Relaxed structures: Sc4HfTiIn6

Biaxial strain was applied to Sc4HfTiIn6 in the (001) plane. Positive strain is tensile. The atoms and the rest of the lattice relaxed, so that the only stress is the imposed one.

Sc4HfTiIn6 (I4/mmm), spin-polarized, relaxed in PBEsol:
{"group": "I4/mmm", "cell": {"a": 4.396, "c": 25.883}, "sites": [["Hf", "2b", 0, 0, 0.5], ["In", "4d", 0, 0.5, 0.25], ["In", "8g", 0, 0.5, 0.0809], ["Sc", "4e", 0, 0, 0.1652], ["Sc", "4e", 0, 0, 0.3351], ["Ti", "2a", 0, 0, 0]]}

Sc4HfTiIn6 (I4/mmm), +0.75% biaxial strain in the (001) plane, spin-polarized, relaxed in r2SCAN:
{"group": "I4/mmm", "cell": {"a": 4.464, "c": 26.176}, "sites": [["Hf", "2b", 0, 0, 0.5], ["In", "4d", 0, 0.5, 0.25], ["In", "8g", 0, 0.5, 0.0808], ["Sc", "4e", 0, 0, 0.1656], ["Sc", "4e", 0, 0, 0.3352], ["Ti", "2a", 0, 0, 0]]}

Sc4HfTiIn6 (I4/mmm), +0.75% biaxial strain in the (001) plane, spin-polarized, relaxed in PBEsol:
{"group": "I4/mmm", "cell": {"a": 4.429, "c": 25.679}, "sites": [["Hf", "2b", 0, 0, 0.5], ["In", "4d", 0, 0.5, 0.25], ["In", "8g", 0, 0.5, 0.0808], ["Sc", "4e", 0, 0, 0.1652], ["Sc", "4e", 0, 0, 0.3351], ["Ti", "2a", 0, 0, 0]]}

Sc4HfTiIn6 (I4/mmm), +0.75% biaxial strain in the (001) plane, spin-polarized, relaxed in HSE06 (doubtful):
{"group": "I4/mmm", "cell": {"a": 4.467, "c": 26.349}, "sites": [["Hf", "2b", 0, 0, 0.5], ["In", "4d", 0, 0.5, 0.25], ["In", "8g", 0, 0.5, 0.081], ["Sc", "4e", 0, 0, 0.1666], ["Sc", "4e", 0, 0, 0.3352], ["Ti", "2a", 0, 0, 0]]}

Sc4HfTiIn6 (I4/mmm), +1.5% biaxial strain in the (001) plane, spin-polarized, relaxed in r2SCAN:
{"group": "I4/mmm", "cell": {"a": 4.497, "c": 26.007}, "sites": [["Hf", "2b", 0, 0, 0.5], ["In", "4d", 0, 0.5, 0.25], ["In", "8g", 0, 0.5, 0.0807], ["Sc", "4e", 0, 0, 0.1655], ["Sc", "4e", 0, 0, 0.3352], ["Ti", "2a", 0, 0, 0]]}

Sc4HfTiIn6 (I4/mmm), +1.5% biaxial strain in the (001) plane, spin-polarized, relaxed in PBEsol:
{"group": "I4/mmm", "cell": {"a": 4.461, "c": 25.474}, "sites": [["Hf", "2b", 0, 0, 0.5], ["In", "4d", 0, 0.5, 0.25], ["In", "8g", 0, 0.5, 0.0807], ["Sc", "4e", 0, 0, 0.1651], ["Sc", "4e", 0, 0, 0.3351], ["Ti", "2a", 0, 0, 0]]}

Sc4HfTiIn6 (I4/mmm), +1.5% biaxial strain in the (001) plane, spin-polarized, relaxed in HSE06 (doubtful):
{"group": "I4/mmm", "cell": {"a": 4.5, "c": 26.204}, "sites": [["Hf", "2b", 0, 0, 0.5], ["In", "4d", 0, 0.5, 0.25], ["In", "8g", 0, 0.5, 0.081], ["Sc", "4e", 0, 0, 0.1664], ["Sc", "4e", 0, 0, 0.3353], ["Ti", "2a", 0, 0, 0]]}

Sc4HfTiIn6 (I4/mmm), +2.25% biaxial strain in the (001) plane, spin-polarized, relaxed in r2SCAN (doubtful: two programs disagree under PBEsol):
{"group": "I4/mmm", "cell": {"a": 4.531, "c": 25.821}, "sites": [["Hf", "2b", 0, 0, 0.5], ["In", "4d", 0, 0.5, 0.25], ["In", "8g", 0, 0.5, 0.0806], ["Sc", "4e", 0, 0, 0.1653], ["Sc", "4e", 0, 0, 0.3353], ["Ti", "2a", 0, 0, 0]]}

Sc4HfTiIn6 (I4/mmm), +2.25% biaxial strain in the (001) plane, spin-polarized, relaxed in PBEsol (doubtful: two programs disagree under PBEsol):
{"group": "I4/mmm", "cell": {"a": 4.494, "c": 25.265}, "sites": [["Hf", "2b", 0, 0, 0.5], ["In", "4d", 0, 0.5, 0.25], ["In", "8g", 0, 0.5, 0.0807], ["Sc", "4e", 0, 0, 0.165], ["Sc", "4e", 0, 0, 0.3351], ["Ti", "2a", 0, 0, 0]]}

Sc4HfTiIn6 (I4/mmm), +2.25% biaxial strain in the (001) plane, spin-polarized, relaxed in HSE06 (doubtful):
{"group": "I4/mmm", "cell": {"a": 4.534, "c": 26.042}, "sites": [["Hf", "2b", 0, 0, 0.5], ["In", "4d", 0, 0.5, 0.25], ["In", "8g", 0, 0.5, 0.0809], ["Sc", "4e", 0, 0, 0.1661], ["Sc", "4e", 0, 0, 0.3355], ["Ti", "2a", 0, 0, 0]]}

Sc4HfTiIn6 (I4/mmm), +2.25% biaxial strain in the (001) plane, other dimensions held, spin-polarized, relaxed in r2SCAN:
{"group": "I4/mmm", "cell": {"a": 4.531, "c": 26.375}, "sites": [["Hf", "2b", 0, 0, 0.5], ["In", "4d", 0, 0.5, 0.25], ["In", "8g", 0, 0.5, 0.0805], ["Sc", "4e", 0, 0, 0.1655], ["Sc", "4e", 0, 0, 0.3354], ["Ti", "2a", 0, 0, 0]]}

Sc4HfTiIn6 (I4/mmm), +2.25% biaxial strain in the (001) plane, other dimensions held, spin-polarized, relaxed in PBEsol:
{"group": "I4/mmm", "cell": {"a": 4.494, "c": 25.883}, "sites": [["Hf", "2b", 0, 0, 0.5], ["In", "4d", 0, 0.5, 0.25], ["In", "8g", 0, 0.5, 0.0805], ["Sc", "4e", 0, 0, 0.165], ["Sc", "4e", 0, 0, 0.3353], ["Ti", "2a", 0, 0, 0]]}

Sc4HfTiIn6 (I4/mmm), +2.25% biaxial strain in the (001) plane, other dimensions held, spin-polarized, relaxed in HSE06:
{"group": "I4/mmm", "cell": {"a": 4.534, "c": 26.485}, "sites": [["Hf", "2b", 0, 0, 0.5], ["In", "4d", 0, 0.5, 0.25], ["In", "8g", 0, 0.5, 0.0808], ["Sc", "4e", 0, 0, 0.1663], ["Sc", "4e", 0, 0, 0.3355], ["Ti", "2a", 0, 0, 0]]}
